Relaxed structures: Pd7Ge

In Pd7Ge, every Pd atom was replaced by Ag or Au. Each began in the structure of Pd7Ge, and the atoms and the lattice relaxed within its symmetry.

Pd7Ge (Fm-3m), relaxed in AM05 (VASP):
{"group": "Fm-3m", "cell": {"a": 7.729}, "sites": [["Ge", "4b", 0, 0, 0.5], ["Pd", "4a", 0, 0, 0], ["Pd", "24d", 0, 0.25, 0.25]]}

Pd7Ge (Fm-3m), relaxed in r2SCAN+rVV10 (VASP):
{"group": "Fm-3m", "cell": {"a": 7.782}, "sites": [["Ge", "4b", 0, 0, 0.5], ["Pd", "4a", 0, 0, 0], ["Pd", "24d", 0, 0.25, 0.25]]}

Pd7Ge (Fm-3m), relaxed in OFR2 (VASP):
{"group": "Fm-3m", "cell": {"a": 7.755}, "sites": [["Ge", "4b", 0, 0, 0.5], ["Pd", "4a", 0, 0, 0], ["Pd", "24d", 0, 0.25, 0.25]]}

Pd7Ge (Fm-3m), relaxed in HSE06 (VASP):
{"group": "Fm-3m", "cell": {"a": 7.8}, "sites": [["Ge", "4b", 0, 0, 0.5], ["Pd", "4a", 0, 0, 0], ["Pd", "24d", 0, 0.25, 0.25]]}

Ag7Ge (Fm-3m), relaxed in PBEsol (GPAW):
{"group": "Fm-3m", "cell": {"a": 8.115}, "sites": [["Ag", "4a", 0, 0, 0], ["Ag", "24d", 0, 0.25, 0.25], ["Ge", "4b", 0, 0, 0.5]]}

Ag7Ge (Fm-3m), relaxed in OFR2 (VASP):
{"group": "Fm-3m", "cell": {"a": 8.136}, "sites": [["Ag", "4a", 0, 0, 0], ["Ag", "24d", 0, 0.25, 0.25], ["Ge", "4b", 0, 0, 0.5]]}

Au7Ge (Fm-3m), unstable to distortion according to a learned potential, relaxed in PBEsol (GPAW):
{"group": "Fm-3m", "cell": {"a": 8.223}, "sites": [["Au", "4a", 0, 0, 0], ["Au", "24d", 0, 0.25, 0.25], ["Ge", "4b", 0, 0, 0.5]]}

Au7Ge (Fm-3m), unstable to distortion according to a learned potential, relaxed in AM05 (VASP):
{"group": "Fm-3m", "cell": {"a": 8.172}, "sites": [["Au", "4a", 0, 0, 0], ["Au", "24d", 0, 0.25, 0.25], ["Ge", "4b", 0, 0, 0.5]]}

Au7Ge (Fm-3m), unstable to distortion according to a learned potential, relaxed in r2SCAN+rVV10 (VASP):
{"group": "Fm-3m", "cell": {"a": 8.237}, "sites": [["Au", "4a", 0, 0, 0], ["Au", "24d", 0, 0.25, 0.25], ["Ge", "4b", 0, 0, 0.5]]}

Au7Ge (Fm-3m), unstable to distortion according to a learned potential, relaxed in OFR2 (VASP):
{"group": "Fm-3m", "cell": {"a": 8.206}, "sites": [["Au", "4a", 0, 0, 0], ["Au", "24d", 0, 0.25, 0.25], ["Ge", "4b", 0, 0, 0.5]]}

Au7Ge (Fm-3m), unstable to distortion according to a learned potential, relaxed in HSE06 (VASP):
{"group": "Fm-3m", "cell": {"a": 8.27}, "sites": [["Au", "4a", 0, 0, 0], ["Au", "24d", 0, 0.25, 0.25], ["Ge", "4b", 0, 0, 0.5]]}

Ag7Ge (Fm-3m), held on the lattice of Pd7Ge, relaxed in r2SCAN (VASP):
{"group": "Fm-3m", "cell": {"a": 7.809}, "sites": [["Ag", "4a", 0, 0, 0], ["Ag", "24d", 0, 0.25, 0.25], ["Ge", "4b", 0, 0, 0.5]]}

Ag7Ge (Fm-3m), held on the lattice of Pd7Ge, relaxed in PBEsol (GPAW):
{"group": "Fm-3m", "cell": {"a": 7.749}, "sites": [["Ag", "4a", 0, 0, 0], ["Ag", "24d", 0, 0.25, 0.25], ["Ge", "4b", 0, 0, 0.5]]}

Ag7Ge (Fm-3m), held on the lattice of Pd7Ge, relaxed in OFR2 (VASP):
{"group": "Fm-3m", "cell": {"a": 7.755}, "sites": [["Ag", "4a", 0, 0, 0], ["Ag", "24d", 0, 0.25, 0.25], ["Ge", "4b", 0, 0, 0.5]]}
